Relaxed structures: ScAgSn

In ScAgSn, every Sc atom was replaced by Ti, Lu or Hf. Each began in the structure of ScAgSn, and the atoms and the lattice relaxed within its symmetry.

TiAgSn (P63/mmc), relaxed in PBEsol:
{"group": "P6_3/mmc", "cell": {"a": 4.605, "c": 6.003}, "sites": [["Ag", "2d", "1/3", "2/3", 0.75], ["Sn", "2c", "1/3", "2/3", 0.25], ["Ti", "2a", 0, 0, 0]]}

TiAgSn (P63/mmc), relaxed in r2SCAN+SOC:
{"group": "P6_3/mmc", "cell": {"a": 4.638, "c": 6.061}, "sites": [["Ag", "2d", "1/3", "2/3", 0.75], ["Sn", "2c", "1/3", "2/3", 0.25], ["Ti", "2a", 0, 0, 0]]}

LuAgSn (P63mc), relaxed in r2SCAN+SOC:
{"group": "P6_3mc", "cell": {"a": 4.65, "c": 7.281}, "sites": [["Ag", "2b", "1/3", "2/3", 0.1799], ["Lu", "2a", 0, 0, 0.0022], ["Sn", "2b", "1/3", "2/3", 0.7808]]}

HfAgSn (P63mc), relaxed in PBEsol:
{"group": "P6_3mc", "cell": {"a": 4.682, "c": 6.242}, "sites": [["Ag", "2b", "1/3", "2/3", 0.2316], ["Hf", "2a", 0, 0, 0.4898], ["Sn", "2b", "1/3", "2/3", 0.7415]]}

HfAgSn (P63mc), relaxed in r2SCAN+SOC:
{"group": "P6_3mc", "cell": {"a": 4.706, "c": 6.327}, "sites": [["Ag", "2b", "1/3", "2/3", 0.222], ["Hf", "2a", 0, 0, 0.4935], ["Sn", "2b", "1/3", "2/3", 0.7474]]}

LuAgSn (P63mc), held on the lattice of ScAgSn, relaxed in r2SCAN:
{"group": "P6_3mc", "cell": {"a": 4.585, "c": 7.088}, "sites": [["Ag", "2b", "1/3", "2/3", 0.1837], ["Lu", "2a", 0, 0, 0.0003], ["Sn", "2b", "1/3", "2/3", 0.7789]]}

LuAgSn (P63mc), held on the lattice of ScAgSn, relaxed in PBEsol:
{"group": "P6_3mc", "cell": {"a": 4.557, "c": 6.94}, "sites": [["Ag", "2b", "1/3", "2/3", 0.1877], ["Lu", "2a", 0, 0, 0.499], ["Sn", "2b", "1/3", "2/3", 0.7762]]}

LuAgSn (P63mc), held on the lattice of ScAgSn, relaxed in r2SCAN+SOC:
{"group": "P6_3mc", "cell": {"a": 4.583, "c": 7.088}, "sites": [["Ag", "2b", "1/3", "2/3", 0.1835], ["Lu", "2a", 0, 0, 0.0004], ["Sn", "2b", "1/3", "2/3", 0.779]]}
